Relaxed structures: La3Pd4

One point defect at a time was put into La3Pd4: Pd vacancy (next to 6 La and 3 Pd); La vacancy (7-fold site). The perfect cell has 28 atoms. Its lattice was held, and the atoms relaxed.

La3Pd4 (P21/m), relaxed in r2SCAN:
{"group": "P2_1/m", "cell": {"a": 4.089, "b": 15.219, "c": 5.728, "beta": 110.91}, "sites": [["La", "2e", 0.0685, 0.75, 0.1369], ["La", "4f", 0.3411, 0.5943, 0.6817], ["Pd", "2a", 0, 0, 0], ["Pd", "2e", 0.2081, 0.25, 0.4166], ["Pd", "4f", 0.3772, 0.1045, 0.7543]]}

La3Pd4 (P21/m), relaxed in PBEsol:
{"group": "P2_1/m", "cell": {"a": 4.005, "b": 15.043, "c": 5.663, "beta": 110.71}, "sites": [["La", "2e", 0.063, 0.75, 0.1259], ["La", "4f", 0.3383, 0.594, 0.676], ["Pd", "2a", 0, 0, 0], ["Pd", "2e", 0.2124, 0.25, 0.4252], ["Pd", "4f", 0.3796, 0.1046, 0.7593]]}

La3Pd4 (P21/m), relaxed in r2SCAN+rVV10:
{"group": "P2_1/m", "cell": {"a": 4.057, "b": 15.125, "c": 5.703, "beta": 110.84}, "sites": [["La", "2e", 0.067, 0.75, 0.1338], ["La", "4f", 0.34, 0.5945, 0.6795], ["Pd", "2a", 0, 0, 0], ["Pd", "2e", 0.209, 0.25, 0.4183], ["Pd", "4f", 0.378, 0.1043, 0.7561]]}

A neutral Pd vacancy (next to 6 La and 3 Pd) in La3Pd4 (P21/m), 28-atom cell, relaxed in r2SCAN:
27
Lattice="-2.0446 5.3508 0 6.1337 5.3508 0 -4.0892 0 -15.2187" pbc="T T T"
Pd 2.036 5.359 -15.214
La -4.073 3.663 -13.81
La -0.006 3.657 -13.78
Pd -4.022 6.692 -13.629
Pd -0.06 6.668 -13.63
La 2.073 6.101 -11.526
Pd -2.057 3.143 -11.356
Pd 0.085 8.463 -11.395
La -2.01 6.122 -11.34
Pd -2.427 1.335 -9.101
Pd 0.535 6.651 -9.122
La 0.082 3.629 -9.036
La 2.087 9.151 -8.966
Pd -1.96 5.733 -7.951
Pd 2.067 5.084 -7.27
La -2.005 1.548 -6.172
La -0.021 7.056 -6.175
Pd -0.362 4.043 -6.104
La 1.96 4.566 -3.854
Pd 2.048 7.558 -3.871
Pd -0.048 2.183 -3.841
La -2.071 4.545 -3.784
Pd -0.042 4.031 -1.634
Pd 4.077 3.996 -1.637
La -0.019 7.053 -1.452
La 4.074 7.014 -1.442
Pd 2.034 5.323 -0.046

A neutral Pd vacancy (next to 6 La and 3 Pd) in La3Pd4 (P21/m), 28-atom cell, relaxed in PBEsol:
27
Lattice="-2.0025 5.2974 0 6.0076 5.2974 0 -4.0051 0 -15.043" pbc="T T T"
Pd -3.995 0.306 -14.737
La -3.982 3.562 -13.685
La -0.022 3.694 -13.586
Pd -3.548 6.524 -13.528
Pd -0.464 6.54 -13.528
La 2.059 6.018 -11.472
Pd 0.091 8.331 -11.308
Pd -2.002 3.044 -11.232
La -1.967 6.019 -11.091
Pd -2.4 1.277 -9.006
Pd 0.543 6.559 -9.033
La 0.106 3.575 -8.932
La 2.05 9.024 -8.875
Pd -1.918 5.671 -7.819
Pd 2.043 5.039 -7.159
La -1.99 1.57 -6.113
La 0.019 7.043 -6.084
Pd -0.319 4.028 -6.05
La -2.085 4.574 -3.902
Pd -0.08 2.258 -3.803
Pd 2.03 7.509 -3.766
La 1.903 4.534 -3.708
Pd -0.474 4.069 -1.568
Pd 2.409 9.312 -1.525
La 3.993 6.875 -1.447
La -0.036 7.034 -1.423
Pd 1.961 4.978 -0.365

A neutral Pd vacancy (next to 6 La and 3 Pd) in La3Pd4 (P21/m), 28-atom cell, relaxed in r2SCAN+rVV10:
27
Lattice="-2.0287 5.3302 0 6.086 5.3302 0 -4.0574 0 -15.1249" pbc="T T T"
Pd 2.02 5.356 -15.103
La -4.04 3.63 -13.727
La -0.009 3.64 -13.684
Pd -0.086 6.635 -13.547
Pd -3.968 6.654 -13.55
La 2.063 6.058 -11.467
Pd -2.048 3.121 -11.285
La -1.996 6.086 -11.257
Pd 0.1 8.42 -11.321
Pd 0.551 6.611 -9.061
Pd -2.42 1.317 -9.042
La 0.087 3.605 -8.99
La 2.082 9.109 -8.897
Pd -1.941 5.715 -7.903
Pd 2.056 5.046 -7.207
La -1.992 1.546 -6.131
Pd -0.377 4.04 -6.079
La -0.015 7.051 -6.134
Pd -0.049 2.192 -3.823
La -2.067 4.548 -3.784
La 1.943 4.563 -3.825
Pd 2.035 7.54 -3.846
Pd -0.071 4.026 -1.625
Pd 4.069 3.992 -1.619
La -0.021 7.042 -1.449
La 4.039 6.997 -1.438
Pd 2.014 5.286 -0.065

A neutral La vacancy (7-fold site) in La3Pd4 (P21/m), 28-atom cell, relaxed in r2SCAN:
27
Lattice="-2.0446 5.3508 0 6.1337 5.3508 0 -4.0892 0 -15.2187" pbc="T T T"
Pd -2.02 5.732 -14.708
La 0.015 3.695 -13.68
Pd 0.694 6.557 -13.699
Pd -2.55 1.327 -13.571
La -4.183 3.829 -13.608
Pd -2.108 3.145 -11.414
La -2.058 6.151 -11.414
Pd 0.019 7.961 -11.414
Pd -2.55 1.327 -9.257
La 1.95 9.18 -9.22
La 0.015 3.695 -9.148
Pd 0.694 6.557 -9.129
Pd -2.02 5.732 -8.121
Pd 2.048 4.923 -7.256
La -2.042 1.621 -6.285
La -0.032 7.092 -6.313
Pd 2.547 9.455 -6.156
Pd -0.528 4.131 -6.14
La 2.018 4.589 -3.97
Pd -0.026 2.294 -3.765
Pd 2.018 7.645 -3.845
La -2.071 4.589 -3.639
Pd 0.502 4.104 -1.454
Pd 3.561 4.131 -1.47
La 0.003 6.972 -1.324
La 4.057 7.092 -1.297
Pd 4.093 10.274 -0.354

A neutral La vacancy (7-fold site) in La3Pd4 (P21/m), 28-atom cell, relaxed in PBEsol:
27
Lattice="-2.0025 5.2974 0 6.0076 5.2974 0 -4.0051 0 -15.043" pbc="T T T"
Pd -1.979 5.662 -14.529
La 0.012 3.608 -13.519
Pd 0.643 6.461 -13.518
Pd -2.509 1.279 -13.419
La -4.094 3.761 -13.449
Pd -2.065 3.054 -11.282
La -1.995 6.032 -11.282
Pd 0.018 7.931 -11.282
Pd -2.509 1.279 -9.145
La 1.914 9.058 -9.116
La 0.012 3.608 -9.046
Pd 0.643 6.461 -9.046
Pd -1.979 5.662 -8.035
Pd 2.007 4.886 -7.173
La -1.996 1.623 -6.202
La -0.026 7.049 -6.235
Pd -0.514 4.112 -6.064
Pd 2.508 9.378 -6.084
La 1.979 4.594 -3.94
Pd 1.984 7.613 -3.794
Pd -0.019 2.316 -3.727
La -2.026 4.594 -3.582
Pd 3.491 4.112 -1.457
Pd 0.506 4.081 -1.437
La 0.007 6.92 -1.319
La 3.979 7.049 -1.287
Pd 4.009 10.184 -0.349

A neutral La vacancy (7-fold site) in La3Pd4 (P21/m), 28-atom cell, relaxed in r2SCAN+rVV10:
27
Lattice="-2.0287 5.3302 0 6.086 5.3302 0 -4.0574 0 -15.1249" pbc="T T T"
Pd -2.005 5.711 -14.61
La 0.016 3.667 -13.589
Pd 0.681 6.517 -13.593
Pd -2.539 1.308 -13.478
La -4.153 3.806 -13.515
Pd -2.095 3.114 -11.344
La -2.028 6.111 -11.344
Pd 0.024 7.976 -11.344
Pd -2.539 1.308 -9.209
La 1.933 9.137 -9.172
La 0.016 3.667 -9.098
Pd 0.681 6.517 -9.094
Pd -2.005 5.711 -8.077
Pd 2.032 4.909 -7.211
La -0.03 7.074 -6.271
La -2.023 1.619 -6.241
Pd -0.528 4.124 -6.104
Pd 2.532 9.421 -6.123
La 2.003 4.584 -3.954
Pd 2.006 7.618 -3.818
Pd -0.022 2.287 -3.744
La -2.055 4.584 -3.609
Pd 3.53 4.124 -1.458
Pd 0.504 4.091 -1.44
La 0.006 6.949 -1.321
La 4.027 7.074 -1.292
Pd 4.06 10.239 -0.351
